Relaxed structures: GaAl5P3As3

Hydrostatic pressure was applied to GaAl5P3As3. The atoms and the lattice relaxed at each pressure.

GaAl5P3As3 (P3m1), at 1 GPa, relaxed in r2SCAN (our DFT code):
{"group": "P3m1", "cell": {"a": 3.926, "c": 19.236}, "sites": [["Al", "1a", 0, 0, 0.8386], ["Al", "1b", "1/3", "2/3", 0.0008], ["Al", "1b", "1/3", "2/3", 0.496], ["Al", "1c", "2/3", "1/3", 0.1632], ["Al", "1c", "2/3", "1/3", 0.6672], ["As", "1a", 0, 0, 0.2071], ["As", "1a", 0, 0, 0.7115], ["As", "1c", "2/3", "1/3", 0.5402], ["Ga", "1a", 0, 0, 0.3341], ["P", "1b", "1/3", "2/3", 0.3733], ["P", "1b", "1/3", "2/3", 0.8778], ["P", "1c", "2/3", "1/3", 0.0402]]}

GaAl5P3As3 (P3m1), at 1 GPa, relaxed in PBEsol (Quantum ESPRESSO):
{"group": "P3m1", "cell": {"a": 3.921, "c": 19.217}, "sites": [["Al", "1a", 0, 0, 0.8391], ["Al", "1b", "1/3", "2/3", 0.0009], ["Al", "1b", "1/3", "2/3", 0.4956], ["Al", "1c", "2/3", "1/3", 0.1628], ["Al", "1c", "2/3", "1/3", 0.6672], ["As", "1a", 0, 0, 0.2072], ["As", "1a", 0, 0, 0.7118], ["As", "1c", "2/3", "1/3", 0.5401], ["Ga", "1a", 0, 0, 0.3342], ["P", "1b", "1/3", "2/3", 0.373], ["P", "1b", "1/3", "2/3", 0.878], ["P", "1c", "2/3", "1/3", 0.0399]]}

GaAl5P3As3 (P3m1), at 2 GPa, relaxed in r2SCAN (our DFT code):
{"group": "P3m1", "cell": {"a": 3.911, "c": 19.164}, "sites": [["Al", "1a", 0, 0, 0.8386], ["Al", "1b", "1/3", "2/3", 0.0009], ["Al", "1b", "1/3", "2/3", 0.496], ["Al", "1c", "2/3", "1/3", 0.1632], ["Al", "1c", "2/3", "1/3", 0.6672], ["As", "1a", 0, 0, 0.2072], ["As", "1a", 0, 0, 0.7115], ["As", "1c", "2/3", "1/3", 0.5402], ["Ga", "1a", 0, 0, 0.3341], ["P", "1b", "1/3", "2/3", 0.3733], ["P", "1b", "1/3", "2/3", 0.8778], ["P", "1c", "2/3", "1/3", 0.0402]]}

GaAl5P3As3 (P3m1), at 2 GPa, relaxed in PBEsol (Quantum ESPRESSO):
{"group": "P3m1", "cell": {"a": 3.905, "c": 19.139}, "sites": [["Al", "1a", 0, 0, 0.8391], ["Al", "1b", "1/3", "2/3", 0.0009], ["Al", "1b", "1/3", "2/3", 0.4955], ["Al", "1c", "2/3", "1/3", 0.1628], ["Al", "1c", "2/3", "1/3", 0.6672], ["As", "1a", 0, 0, 0.2072], ["As", "1a", 0, 0, 0.7119], ["As", "1c", "2/3", "1/3", 0.5402], ["Ga", "1a", 0, 0, 0.3342], ["P", "1b", "1/3", "2/3", 0.3729], ["P", "1b", "1/3", "2/3", 0.878], ["P", "1c", "2/3", "1/3", 0.0399]]}

GaAl5P3As3 (P3m1), at 4 GPa, relaxed in r2SCAN (our DFT code):
{"group": "P3m1", "cell": {"a": 3.883, "c": 19.03}, "sites": [["Al", "1a", 0, 0, 0.8386], ["Al", "1b", "1/3", "2/3", 0.0009], ["Al", "1b", "1/3", "2/3", 0.4959], ["Al", "1c", "2/3", "1/3", 0.1632], ["Al", "1c", "2/3", "1/3", 0.6672], ["As", "1a", 0, 0, 0.2073], ["As", "1a", 0, 0, 0.7116], ["As", "1c", "2/3", "1/3", 0.5402], ["Ga", "1a", 0, 0, 0.3342], ["P", "1b", "1/3", "2/3", 0.3732], ["P", "1b", "1/3", "2/3", 0.8777], ["P", "1c", "2/3", "1/3", 0.0401]]}

GaAl5P3As3 (P3m1), at 4 GPa, relaxed in PBEsol (Quantum ESPRESSO):
{"group": "P3m1", "cell": {"a": 3.877, "c": 19.003}, "sites": [["Al", "1a", 0, 0, 0.8392], ["Al", "1b", "1/3", "2/3", 0.001], ["Al", "1b", "1/3", "2/3", 0.4955], ["Al", "1c", "2/3", "1/3", 0.1627], ["Al", "1c", "2/3", "1/3", 0.6672], ["As", "1a", 0, 0, 0.2073], ["As", "1a", 0, 0, 0.712], ["As", "1c", "2/3", "1/3", 0.5402], ["Ga", "1a", 0, 0, 0.3343], ["P", "1b", "1/3", "2/3", 0.3728], ["P", "1b", "1/3", "2/3", 0.878], ["P", "1c", "2/3", "1/3", 0.0399]]}
